Relaxed structures: NiAsSe

One point defect at a time was put into NiAsSe: Ni vacancy; Se-on-Ni antisite; Ni-on-As antisite. The perfect cell has 24 atoms. Its lattice was held, and the atoms relaxed.

A neutral Ni vacancy in NiAsSe (P213), 24-atom cell, relaxed in PBE (VASP):
{"group": "R3", "cell": {"a": 8.314, "c": 20.365}, "sites": [["As", "3a", 0, 0, 0.062], ["As", "3a", 0, 0, 0.5605], ["As", "9b", 0.0106, 0.2546, 0.814], ["As", "9b", 0.0821, 0.4154, 0.9779], ["Ni", "3a", 0, 0, 0.7522], ["Ni", "9b", 0.0026, 0.4991, 0.2496], ["Ni", "9b", 0.003, 0.4966, 0.7495], ["Se", "3a", 0, 0, 0.4375], ["Se", "3a", 0, 0, 0.9396], ["Se", "9b", 0.0821, 0.6669, 0.8548], ["Se", "9b", 0.0889, 0.6747, 0.3532]]}

A neutral Se-on-Ni antisite in NiAsSe (P213), 24-atom cell, relaxed in PBE (VASP):
{"group": "R3", "cell": {"a": 8.314, "c": 20.365}, "sites": [["As", "3a", 0, 0, 0.0625], ["As", "3a", 0, 0, 0.5609], ["As", "9b", 0.0032, 0.2766, 0.3185], ["As", "9b", 0.0056, 0.2495, 0.8122], ["Ni", "3a", 0, 0, 0.75], ["Ni", "9b", 0.001, 0.4967, 0.7496], ["Ni", "9b", 0.0011, 0.4947, 0.2473], ["Se", "3a", 0, 0, 0.264], ["Se", "3a", 0, 0, 0.4375], ["Se", "3a", 0, 0, 0.9388], ["Se", "9b", 0.001, 0.7289, 0.1822], ["Se", "9b", 0.0838, 0.6698, 0.3524]]}

A neutral Ni-on-As antisite in NiAsSe (P213), 24-atom cell, spin-polarized, relaxed in PBE (VASP):
{"group": "R3", "cell": {"a": 8.314, "c": 20.365}, "sites": [["As", "3a", 0, 0, 0.5615], ["As", "9b", 0.002, 0.2497, 0.8123], ["As", "9b", 0.0057, 0.2518, 0.313], ["Ni", "3a", 0, 0, 0.0654], ["Ni", "3a", 0, 0, 0.2508], ["Ni", "3a", 0, 0, 0.7507], ["Ni", "9b", 0.0012, 0.497, 0.2488], ["Ni", "9b", 0.1647, 0.3418, 0.0826], ["Se", "3a", 0, 0, 0.4397], ["Se", "3a", 0, 0, 0.9509], ["Se", "9b", 0.0009, 0.7459, 0.6865], ["Se", "9b", 0.0893, 0.6704, 0.8503]]}
